Relaxed structures: Ba2Mg2Ga

Films of Ba2Mg2Ga were cut with (001) or (010) faces. Each has the bulk's composition, and bare surfaces. Indices refer to the conventional cell of the ordered crystal (C2/c). The in-plane lattice was held at the bulk's, and all atoms relaxed.

Ba2Mg2Ga (C2/c), relaxed in PBEsol:
{"group": "C2/c", "cell": {"a": 11.804, "b": 7.41, "c": 7.954, "beta": 110.37}, "sites": [["Ba", "8f", 0.1689, 0.076, 0.6367], ["Ga", "4e", 0, 0.2994, 0.25], ["Mg", "8f", 0.0814, 0.3757, 0.9502]]}

The (001) surface of Ba2Mg2Ga (C2/c), 11.2 Å film, relaxed in r2SCAN:
15
Lattice="7.1043 0.0546 0 -3.0389 6.4217 0 0 0 23.4421" pbc="T T F"
Mg 0.266 4.785 6.663
Ba 3.828 6.337 6.944
Ba 3.188 2.018 8.414
Ga -0.489 2.878 8.359
Mg 1.164 5.05 9.46
Mg -1.704 4.618 10.163
Ba 6.325 1.123 11.136
Ga 2.942 0.028 11.721
Ba 2.458 3.551 12.306
Mg -1.048 4.206 13.279
Mg 1.133 0.555 13.982
Ba 4.627 1.115 15.028
Ga 3.961 4.599 15.083
Ba 1.135 3.514 16.499
Mg -1.754 6.053 16.779

The (001) surface of Ba2Mg2Ga (C2/c), 11.2 Å film, relaxed in PBEsol:
15
Lattice="6.9688 0.0002 0 -3.0291 6.276 0 0 0 23.4421" pbc="T T F"
Mg 0.164 4.744 6.666
Ba 3.661 6.114 6.949
Ga -0.525 2.798 8.345
Ba 3.054 1.895 8.444
Mg 1.163 4.871 9.494
Mg -1.783 4.592 10.094
Ba 6.192 1.134 11.113
Ga 2.885 0.005 11.721
Ba 2.466 3.473 12.329
Mg -0.952 4.071 13.348
Mg 1.048 0.569 13.948
Ba 4.515 0.978 14.998
Ga 3.855 4.423 15.097
Ba 1.082 3.358 16.493
Mg -1.661 5.89 16.776

The (010) surface of Ba2Mg2Ga (C2/c), 11.1 Å film, relaxed in r2SCAN:
30
Lattice="11.8161 0.0534 0 -2.5981 7.5921 0 0 0 23.3835" pbc="T T F"
Ga -0.65 1.898 6.888
Mg -1.025 4.513 7.022
Mg 8.944 6.929 7.022
Ba 7.906 0.454 7.122
Ba 2.611 3.395 7.122
Ba 6.663 4.225 8.499
Ba 1.256 7.216 8.499
Mg 0.692 1.067 9.156
Mg 9.825 2.782 9.156
Ga -1.949 5.694 9.41
Ga 3.96 5.721 10.129
Mg 6.474 0.998 10.676
Mg 4.043 2.851 10.676
Ba 0.679 4.12 11.014
Ba 7.24 7.322 11.014
Ba 1.978 0.324 12.369
Ba 8.539 3.526 12.369
Mg 5.175 4.794 12.707
Mg 2.744 6.647 12.707
Ga 5.259 1.925 13.254
Ga -0.65 1.898 13.973
Mg -0.607 4.863 14.227
Mg 8.526 6.578 14.227
Ba 7.962 0.429 14.884
Ba 2.555 3.42 14.884
Ba 6.607 4.25 16.261
Ba 1.312 7.191 16.261
Mg 0.274 0.717 16.362
Mg 10.243 3.133 16.362
Ga -1.949 5.694 16.496

The (010) surface of Ba2Mg2Ga (C2/c), 11.1 Å film, relaxed in PBEsol:
30
Lattice="11.7154 -0.0006 0 -2.6103 7.5134 0 0 0 23.3835" pbc="T T F"
Ga -0.653 1.878 6.961
Mg -0.964 4.509 7.175
Mg 8.764 6.761 7.175
Ba 7.804 0.344 7.269
Ba 2.606 3.413 7.269
Ba 6.587 4.142 8.616
Ba 1.212 7.127 8.616
Mg 0.74 1.083 9.211
Mg 9.67 2.673 9.211
Ga -1.958 5.635 9.565
Ga 3.9 5.635 10.108
Mg 6.455 0.987 10.711
Mg 3.955 2.769 10.711
Ba 0.642 4.056 11.018
Ba 7.157 7.213 11.018
Ba 1.948 0.299 12.365
Ba 8.463 3.457 12.365
Mg 5.15 4.744 12.672
Mg 2.65 6.526 12.672
Ga 5.205 1.878 13.275
Ga -0.653 1.878 13.818
Mg -0.565 4.839 14.172
Mg 8.365 6.43 14.172
Ba 7.893 0.386 14.768
Ba 2.518 3.37 14.768
Ba 6.499 4.1 16.114
Ba 1.301 7.169 16.114
Mg 0.342 0.752 16.209
Mg 10.069 3.004 16.209
Ga -1.958 5.635 16.422
